Relaxed structures: Ba2SrPt3Sb3

Films of Ba2SrPt3Sb3 with (10-10) faces were cut to different thicknesses. Each has the bulk's composition, and bare surfaces. Indices refer to the conventional cell of the ordered crystal (R32). On the hexagonal axes of the simpler crystal in which Sr and Ba aren't told apart, (10-10) is of the type {11-20}. The in-plane lattice was held at the bulk's, and all atoms relaxed.

The (10-10) surface of Ba2SrPt3Sb3 (R32), 4.5 Å film, relaxed in PBEsol:
18
Lattice="7.8461 0 0 0 14.1937 0 0 0 15.2967" pbc="T T F"
Sb 0.653 7.759 5.997
Ba 4.577 5.152 6.07
Sb 0.652 10.739 6.08
Sb 0.652 1.95 6.311
Ba 4.581 0.521 6.561
Sr 4.578 9.371 7.217
Pt 2.86 2.822 7.365
Pt 6.294 2.824 7.368
Pt 2.615 7.098 7.648
Pt 6.538 7.096 7.649
Pt 2.371 11.37 7.928
Pt 6.783 11.372 7.931
Sr 0.655 4.823 8.08
Ba 0.657 13.673 8.736
Sb 4.575 12.243 8.986
Sb 4.575 3.455 9.217
Ba 0.654 9.042 9.226
Sb 4.576 6.435 9.3

The (10-10) surface of Ba2SrPt3Sb3 (R32), 6.8 Å film, relaxed in PBEsol:
27
Lattice="7.8461 0 0 0 14.1937 0 0 0 17.5593" pbc="T T F"
Ba 3.891 4.771 6.204
Ba 4.997 13.888 6.219
Sb 2.185 11.836 6.299
Sb 0.591 3.291 6.415
Sb 0.579 6.215 6.443
Sr 4.832 9.768 6.514
Pt 7.466 11.774 6.846
Pt 6.009 2.481 7.01
Pt 5.993 7.009 7.061
Sb 4.07 2.059 8.745
Ba 0.784 0.039 8.779
Pt 1.83 3.414 8.769
Sr 6.607 4.731 8.78
Pt 1.83 6.048 8.791
Sb 4.07 7.403 8.814
Ba 0.784 9.423 8.78
Pt 3.16 11.828 8.78
Sb 5.782 11.828 8.78
Pt 5.993 2.454 10.498
Pt 6.009 6.982 10.549
Pt 7.466 11.882 10.713
Sr 4.832 13.888 11.045
Sb 0.579 3.247 11.116
Sb 0.591 6.172 11.144
Ba 4.997 9.768 11.34
Sb 2.185 11.821 11.26
Ba 3.891 4.692 11.355

The (10-10) surface of Ba2SrPt3Sb3 (R32), 9.1 Å film, relaxed in PBEsol:
36
Lattice="7.8461 0 0 0 14.1937 0 0 0 19.8219" pbc="T T F"
Sb 1.397 11.885 6.201
Sb 1.196 6.281 6.345
Sb 1.261 3.305 6.377
Ba 4.465 4.771 6.465
Ba 4.295 14.021 6.459
Pt 6.672 2.647 6.942
Pt 6.733 11.882 6.925
Pt 6.607 6.908 7.018
Sr 3.849 9.392 6.978
Ba 0.081 0.207 8.463
Pt 2.429 6.982 8.524
Ba 7.835 9.351 8.469
Pt 2.549 11.792 8.545
Pt 2.404 2.643 8.642
Sb 5.012 2.256 8.881
Sb 5.17 11.799 8.963
Sr 7.554 4.757 9.081
Sb 5.026 7.066 9.071
Sr 3.631 14.168 10.741
Sb 1.103 11.859 10.751
Sb 1.089 2.475 10.941
Sb 1.247 7.126 10.858
Pt 6.327 2.088 11.18
Pt 6.473 7.133 11.277
Pt 6.352 11.943 11.298
Ba 4.004 4.524 11.359
Ba 3.912 9.574 11.353
Sr 7.773 9.533 12.844
Pt 2.684 12.017 12.804
Pt 2.749 2.084 12.88
Pt 2.81 7.043 12.897
Sb 5.184 1.426 13.445
Ba 0.372 4.904 13.363
Ba 0.542 14.154 13.357
Sb 5.119 12.644 13.477
Sb 5.32 7.04 13.621
